Relaxed structures: NiF2

In NiF2, every Ni atom was replaced by Mn, Fe, Zn or Pt. Each began in the structure of NiF2, and the atoms and the lattice relaxed within its symmetry.

PtF2 (P42/mnm), unstable to distortion according to a learned potential, relaxed in r2SCAN (VASP):
{"group": "P4_2/mnm", "cell": {"a": 4.677, "c": 3.828}, "sites": [["F", "4f", 0.1923, 0.8077, 0.5], ["Pt", "2a", 0, 0, 0]]}

PtF2 (P42/mnm), unstable to distortion according to a learned potential, relaxed in PBE (GPAW) (doubtful: it relaxed to a cell whose proportions differ from the given one's by over 8%):
{"group": "P4_2/mnm", "cell": {"a": 4.83, "c": 3.765}, "sites": [["F", "4f", 0.1973, 0.8027, 0.5], ["Pt", "2a", 0, 0, 0]]}

MnF2 (P42/mnm), held on the lattice of NiF2, spin-polarized, relaxed in r2SCAN (VASP):
{"group": "P4_2/mnm", "cell": {"a": 4.644, "c": 3.063}, "sites": [["F", "4f", 0.2008, 0.7992, 0.5], ["Mn", "2a", 0, 0, 0]]}
